Relaxed structures: HfTa2TiSi4

In HfTa2TiSi4, every Ti atom was replaced by V, Zr or Nb. Each began in the structure of HfTa2TiSi4, and the atoms and the lattice relaxed within its symmetry.

HfTa2TiSi4 (Pmm2), unstable to distortion according to a learned potential, relaxed in PBEsol (SIESTA):
{"group": "Pmm2", "cell": {"a": 2.993, "b": 8.356, "c": 5.071}, "sites": [["Hf", "1c", 0.5, 0, 0.4696], ["Si", "2g", 0, 0.2544, 0.6411], ["Si", "2h", 0.5, 0.2503, 0.1227], ["Ta", "1b", 0, 0.5, 0.9713], ["Ta", "1d", 0.5, 0.5, 0.4674], ["Ti", "1a", 0, 0, 0.9701]]}

HfTa2VSi4 (Pmm2), unstable to distortion according to a learned potential, relaxed in PBEsol (SIESTA):
{"group": "Pmm2", "cell": {"a": 3.225, "b": 8.008, "c": 4.786}, "sites": [["Hf", "1c", 0.5, 0, 0.4923], ["Si", "2g", 0, 0.2537, 0.6314], ["Si", "2h", 0.5, 0.2408, 0.0953], ["Ta", "1b", 0, 0.5, 0.9926], ["Ta", "1d", 0.5, 0.5, 0.4834], ["V", "1a", 0, 0, 0.9844]]}

HfTa2ZrSi4 (Pmm2), relaxed in PBEsol (SIESTA):
{"group": "Pmm2", "cell": {"a": 3.024, "b": 8.486, "c": 5.184}, "sites": [["Hf", "1c", 0.5, 0, 0.4681], ["Si", "2g", 0, 0.2581, 0.6311], ["Si", "2h", 0.5, 0.259, 0.1353], ["Ta", "1b", 0, 0.5, 0.9678], ["Ta", "1d", 0.5, 0.5, 0.4688], ["Zr", "1a", 0, 0, 0.9685]]}

HfTa2NbSi4 (Pmm2), unstable to distortion according to a learned potential, relaxed in r2SCAN (VASP):
{"group": "Pmm2", "cell": {"a": 3.441, "b": 7.828, "c": 4.846}, "sites": [["Hf", "1c", 0.5, 0, 0.5051], ["Nb", "1a", 0, 0, 0.9997], ["Si", "2g", 0, 0.2562, 0.603], ["Si", "2h", 0.5, 0.2506, 0.0993], ["Ta", "1b", 0, 0.5, 0.9995], ["Ta", "1d", 0.5, 0.5, 0.497]]}

HfTa2NbSi4 (Pmm2), unstable to distortion according to a learned potential, relaxed in PBEsol (SIESTA):
{"group": "Pmm2", "cell": {"a": 3.398, "b": 7.874, "c": 4.796}, "sites": [["Hf", "1c", 0.5, 0, 0.5045], ["Nb", "1a", 0, 0, 0.9997], ["Si", "2g", 0, 0.2558, 0.6045], ["Si", "2h", 0.5, 0.2502, 0.0992], ["Ta", "1b", 0, 0.5, 0.9986], ["Ta", "1d", 0.5, 0.5, 0.4958]]}
